Computed properties of PtSnS2Te2 (P3m1)

PtSnS2Te2 was built from TiSnS2Te2 (P3m1; itself made from SnS2 by substitution) by replacing Ti by Pt.

How was it computed?
We optimised the atoms and lattice with plane-wave r2SCAN+D3(BJ) in our DFT code, keeping the symmetry. For comparison we relaxed it with the hybrid HSE06+D3(BJ) (our DFT code) and rVV10 (our DFT code).

Computing times, on virtual CPUs of a shared AMD EPYC server
Method | k-points | One run
r2SCAN+D3(BJ) (our DFT code) | 12×12×3 | 70 s on 1 CPU
r2SCAN+D3(BJ) (VASP) | 12×12×3 | not given
rVV10 (our DFT code) | 12×12×3 | 43 s on 1 CPU
r2SCAN (GPAW) | 12×12×3 | not given
HISS (our DFT code) | 7×7×2 | 67 s on 2 CPUs
HSE06+D3(BJ) (our DFT code) | 10×10×3 | 55 s on 6 CPUs
One run is the wall time to compute the 6-atom cell from scratch, at fixed geometry with those k-points, plus any analysis of its bands, orbitals and charges, which differs between methods.

The formation energy's elemental references include the S8 molecule. HSE06+D3(BJ) (our DFT code): In tests on layered crystals, this functional made a layer's own lattice about 1% too small, and put the layers about 3% too close. HSE06+D3(BJ) tends to make a metal's bands too wide and its moments too large, so a GGA is often nearer to measurement. The density of states is a broadened average over interpolated bands, and can be 20% or more from the value at the Fermi level itself.

Where are the atoms?
The crystal is trigonal (P3m1). Its primitive cell in extended XYZ format, in Å:
6
Lattice="3.8345 0 0 -1.9172 3.3207 0 0 0 11.9118" pbc="T T T"
S 1.917 1.107 8.862
S 0 0 6.043
Pt 1.917 1.107 1.484
Sn 0 2.214 7.455
Te 0 2.214 2.954
Te 0 0 0.004

What does the calculation predict?
Formation energy (eV/atom): r2SCAN+D3(BJ) gives −0.462, HSE06+D3(BJ) gives −0.482, rVV10 gives −0.388
Volume per atom (Å³): r2SCAN+D3(BJ) gives 25.28, HSE06+D3(BJ) gives 23.37, rVV10 gives 25.63
Bulk modulus (GPa): rVV10 gives 43
Density of states at E_F (states/eV per atom): r2SCAN+D3(BJ) gives 0.23, HSE06+D3(BJ) gives 0.19, rVV10 gives 0.42
Shear modulus (GPa): rVV10 gives 13
Highest phonon at Γ (cm⁻¹): r2SCAN+D3(BJ) gives 307, rVV10 gives 257

It has no band gap in r2SCAN+D3(BJ), and the states at the Fermi level are mainly Te p and S p. It has none in HSE06+D3(BJ) either.

What is known of its stability?
At 0 K, r2SCAN+D3(BJ) finds no imaginary vibration at the zone centre.